Relaxed structures: MgV2P2O10

A uniaxial stress strained MgV2P2O10 along [010]. Positive strain is tensile. Indices refer to the conventional cell of the ordered crystal (C2/m). The atoms and the rest of the lattice relaxed, so that the only stress is the imposed one.

MgV2P2O10 (C2/m), spin-polarized, relaxed in HSE06 (VASP):
{"group": "C2/m", "cell": {"a": 8.847, "b": 6.362, "c": 6.339, "beta": 101.16}, "sites": [["Mg", "2a", 0, 0, 0], ["O", "4i", 0.1018, 0.5, 0.8744], ["O", "4i", 0.1455, 0, 0.7875], ["O", "4i", 0.1554, 0.5, 0.5027], ["O", "8j", 0.1588, 0.1853, 0.1974], ["P", "4i", 0.2282, 0.5, 0.7359], ["V", "4i", 0.1735, 0.5, 0.2073]]}

MgV2P2O10 (C2/m), spin-polarized, relaxed in r2SCAN (VASP):
{"group": "C2/m", "cell": {"a": 8.78, "b": 6.363, "c": 6.361, "beta": 101.22}, "sites": [["Mg", "2a", 0, 0, 0], ["O", "4i", 0.0986, 0.5, 0.8722], ["O", "4i", 0.1444, 0, 0.7886], ["O", "4i", 0.1542, 0.5, 0.5019], ["O", "8j", 0.1586, 0.1853, 0.1968], ["P", "4i", 0.2272, 0.5, 0.7351], ["V", "4i", 0.1707, 0.5, 0.2071]]}

MgV2P2O10 (C2/m), -1% uniaxial strain along [010], spin-polarized, relaxed in HSE06 (VASP):
{"group": "C2/m", "cell": {"a": 8.887, "b": 6.298, "c": 6.339, "beta": 101.03}, "sites": [["Mg", "2a", 0, 0, 0], ["O", "4i", 0.1034, 0.5, 0.8754], ["O", "4i", 0.1446, 0, 0.7866], ["O", "4i", 0.1559, 0.5, 0.5031], ["O", "8j", 0.1581, 0.1859, 0.1975], ["P", "4i", 0.2285, 0.5, 0.736], ["V", "4i", 0.175, 0.5, 0.2075]]}

MgV2P2O10 (C2/m), -1% uniaxial strain along [010], spin-polarized, relaxed in PBEsol (Quantum ESPRESSO):
{"group": "C2/m", "cell": {"a": 8.888, "b": 6.293, "c": 6.344, "beta": 100.93}, "sites": [["Mg", "2a", 0, 0, 0], ["O", "4i", 0.1011, 0.5, 0.8758], ["O", "4i", 0.1455, 0, 0.7889], ["O", "4i", 0.1531, 0.5, 0.5007], ["O", "8j", 0.1569, 0.1871, 0.1981], ["P", "4i", 0.2278, 0.5, 0.7353], ["V", "4i", 0.1729, 0.5, 0.2068]]}

MgV2P2O10 (C2/m), -1% uniaxial strain along [010], spin-polarized, relaxed in r2SCAN (VASP):
{"group": "C2/m", "cell": {"a": 8.804, "b": 6.3, "c": 6.364, "beta": 101.11}, "sites": [["Mg", "2a", 0, 0, 0], ["O", "4i", 0.0995, 0.5, 0.8727], ["O", "4i", 0.1439, 0, 0.7884], ["O", "4i", 0.1545, 0.5, 0.5022], ["O", "8j", 0.158, 0.1858, 0.197], ["P", "4i", 0.2272, 0.5, 0.735], ["V", "4i", 0.1717, 0.5, 0.2072]]}

MgV2P2O10 (C2/m), +1% uniaxial strain along [010], spin-polarized, relaxed in HSE06 (VASP):
{"group": "C2/m", "cell": {"a": 8.818, "b": 6.426, "c": 6.338, "beta": 101.22}, "sites": [["Mg", "2a", 0, 0, 0], ["O", "4i", 0.1008, 0.5, 0.8738], ["O", "4i", 0.1462, 0, 0.7877], ["O", "4i", 0.1552, 0.5, 0.5023], ["O", "8j", 0.1594, 0.1847, 0.1972], ["P", "4i", 0.2282, 0.5, 0.7359], ["V", "4i", 0.1723, 0.5, 0.2071]]}

MgV2P2O10 (C2/m), +1% uniaxial strain along [010], spin-polarized, relaxed in PBEsol (Quantum ESPRESSO):
{"group": "C2/m", "cell": {"a": 8.829, "b": 6.42, "c": 6.341, "beta": 101.14}, "sites": [["Mg", "2a", 0, 0, 0], ["O", "4i", 0.0988, 0.5, 0.8745], ["O", "4i", 0.1467, 0, 0.7897], ["O", "4i", 0.1524, 0.5, 0.4999], ["O", "8j", 0.1582, 0.186, 0.1978], ["P", "4i", 0.2276, 0.5, 0.7354], ["V", "4i", 0.1706, 0.5, 0.2064]]}

MgV2P2O10 (C2/m), +1% uniaxial strain along [010], spin-polarized, relaxed in r2SCAN (VASP):
{"group": "C2/m", "cell": {"a": 8.76, "b": 6.427, "c": 6.358, "beta": 101.32}, "sites": [["Mg", "2a", 0, 0, 0], ["O", "4i", 0.0979, 0.5, 0.8718], ["O", "4i", 0.1448, 0, 0.7888], ["O", "4i", 0.154, 0.5, 0.5015], ["O", "8j", 0.1592, 0.1847, 0.1967], ["P", "4i", 0.2273, 0.5, 0.7352], ["V", "4i", 0.17, 0.5, 0.207]]}

MgV2P2O10 (C2/m), +2% uniaxial strain along [010], spin-polarized, relaxed in HSE06 (VASP):
{"group": "C2/m", "cell": {"a": 8.794, "b": 6.489, "c": 6.336, "beta": 101.31}, "sites": [["Mg", "2a", 0, 0, 0], ["O", "4i", 0.0999, 0.5, 0.8733], ["O", "4i", 0.1468, 0, 0.7881], ["O", "4i", 0.1549, 0.5, 0.502], ["O", "8j", 0.1599, 0.1839, 0.1971], ["P", "4i", 0.2282, 0.5, 0.7359], ["V", "4i", 0.1712, 0.5, 0.2069]]}

MgV2P2O10 (C2/m), +2% uniaxial strain along [010], spin-polarized, relaxed in PBEsol (Quantum ESPRESSO):
{"group": "C2/m", "cell": {"a": 8.805, "b": 6.484, "c": 6.34, "beta": 101.24}, "sites": [["Mg", "2a", 0, 0, 0], ["O", "4i", 0.0979, 0.5, 0.8739], ["O", "4i", 0.1473, 0, 0.7901], ["O", "4i", 0.1521, 0.5, 0.4996], ["O", "8j", 0.1589, 0.1853, 0.1976], ["P", "4i", 0.2276, 0.5, 0.7354], ["V", "4i", 0.1696, 0.5, 0.2063]]}

MgV2P2O10 (C2/m), +2% uniaxial strain along [010], spin-polarized, relaxed in r2SCAN (VASP):
{"group": "C2/m", "cell": {"a": 8.74, "b": 6.491, "c": 6.356, "beta": 101.41}, "sites": [["Mg", "2a", 0, 0, 0], ["O", "4i", 0.0971, 0.5, 0.8714], ["O", "4i", 0.1453, 0, 0.789], ["O", "4i", 0.1537, 0.5, 0.5012], ["O", "8j", 0.1598, 0.184, 0.1966], ["P", "4i", 0.2273, 0.5, 0.7352], ["V", "4i", 0.1691, 0.5, 0.2069]]}

MgV2P2O10 (C2/m), +2% uniaxial strain along [010], other dimensions held, spin-polarized, relaxed in HSE06 (VASP):
{"group": "C2/m", "cell": {"a": 8.849, "b": 6.489, "c": 6.339, "beta": 101.13}, "sites": [["Mg", "2a", 0, 0, 0], ["O", "4i", 0.1013, 0.5, 0.8742], ["O", "4i", 0.1473, 0, 0.7884], ["O", "4i", 0.1558, 0.5, 0.5028], ["O", "8j", 0.1598, 0.1839, 0.1971], ["P", "4i", 0.2288, 0.5, 0.7364], ["V", "4i", 0.172, 0.5, 0.2071]]}

MgV2P2O10 (C2/m), +2% uniaxial strain along [010], other dimensions held, spin-polarized, relaxed in PBEsol (Quantum ESPRESSO):
{"group": "C2/m", "cell": {"a": 8.855, "b": 6.484, "c": 6.344, "beta": 101.04}, "sites": [["Mg", "2a", 0, 0, 0], ["O", "4i", 0.0991, 0.5, 0.8746], ["O", "4i", 0.148, 0, 0.7908], ["O", "4i", 0.153, 0.5, 0.5004], ["O", "8j", 0.1587, 0.1852, 0.1977], ["P", "4i", 0.2282, 0.5, 0.7359], ["V", "4i", 0.1701, 0.5, 0.2064]]}

MgV2P2O10 (C2/m), +2% uniaxial strain along [010], other dimensions held, spin-polarized, relaxed in r2SCAN (VASP):
{"group": "C2/m", "cell": {"a": 8.78, "b": 6.491, "c": 6.361, "beta": 101.22}, "sites": [["Mg", "2a", 0, 0, 0], ["O", "4i", 0.098, 0.5, 0.8719], ["O", "4i", 0.1461, 0, 0.7899], ["O", "4i", 0.1545, 0.5, 0.5019], ["O", "8j", 0.1596, 0.184, 0.1967], ["P", "4i", 0.2278, 0.5, 0.7356], ["V", "4i", 0.1693, 0.5, 0.207]]}
